Relaxed structures: TlTe

In TlTe, every Te atom was replaced by S or Se. Each began in the structure of TlTe, and the atoms and the lattice relaxed within its symmetry.

TlTe (I4/mcm), relaxed in r2SCAN (VASP):
{"group": "I4/mcm", "cell": {"a": 13.201, "c": 6.179}, "sites": [["Te", "4a", 0, 0, 0.25], ["Te", "4d", 0, 0.5, 0], ["Te", "8h", 0.1621, 0.3379, 0.5], ["Tl", "16k", 0.08, 0.2292, 0]]}

TlS (I4/mcm), unstable to distortion according to a learned potential, relaxed in r2SCAN (VASP):
{"group": "I4/mcm", "cell": {"a": 12.272, "c": 5.317}, "sites": [["S", "4a", 0, 0, 0.25], ["S", "4d", 0, 0.5, 0], ["S", "8h", 0.1392, 0.3608, 0.5], ["Tl", "16k", 0.083, 0.2285, 0]]}

TlS (I4/mcm), unstable to distortion according to a learned potential, relaxed in PBE (Quantum ESPRESSO):
{"group": "I4/mcm", "cell": {"a": 12.405, "c": 5.337}, "sites": [["S", "4a", 0, 0, 0.25], ["S", "4d", 0, 0.5, 0], ["S", "8h", 0.1381, 0.3619, 0.5], ["Tl", "16k", 0.0826, 0.2285, 0]]}

TlSe (I4/mcm), unstable to distortion according to a learned potential, relaxed in r2SCAN (VASP):
{"group": "I4/mcm", "cell": {"a": 12.606, "c": 5.62}, "sites": [["Se", "4a", 0, 0, 0.25], ["Se", "4d", 0, 0.5, 0], ["Se", "8h", 0.1501, 0.3499, 0.5], ["Tl", "16k", 0.0821, 0.2282, 0]]}

TlSe (I4/mcm), unstable to distortion according to a learned potential, relaxed in PBE (Quantum ESPRESSO):
{"group": "I4/mcm", "cell": {"a": 12.725, "c": 5.644}, "sites": [["Se", "4a", 0, 0, 0.25], ["Se", "4d", 0, 0.5, 0], ["Se", "8h", 0.1493, 0.3507, 0.5], ["Tl", "16k", 0.0817, 0.228, 0]]}

TlSe (I4/mcm), held on the lattice of TlTe, relaxed in r2SCAN (VASP):
{"group": "I4/mcm", "cell": {"a": 13.201, "c": 6.18}, "sites": [["Se", "4a", 0, 0, 0.25], ["Se", "4d", 0, 0.5, 0], ["Se", "8h", 0.1428, 0.3572, 0.5], ["Tl", "16k", 0.0716, 0.2352, 0]]}

TlSe (I4/mcm), held on the lattice of TlTe, relaxed in PBE (Quantum ESPRESSO):
{"group": "I4/mcm", "cell": {"a": 13.284, "c": 6.2}, "sites": [["Se", "4a", 0, 0, 0.25], ["Se", "4d", 0, 0.5, 0], ["Se", "8h", 0.1423, 0.3577, 0.5], ["Tl", "16k", 0.0709, 0.235, 0]]}
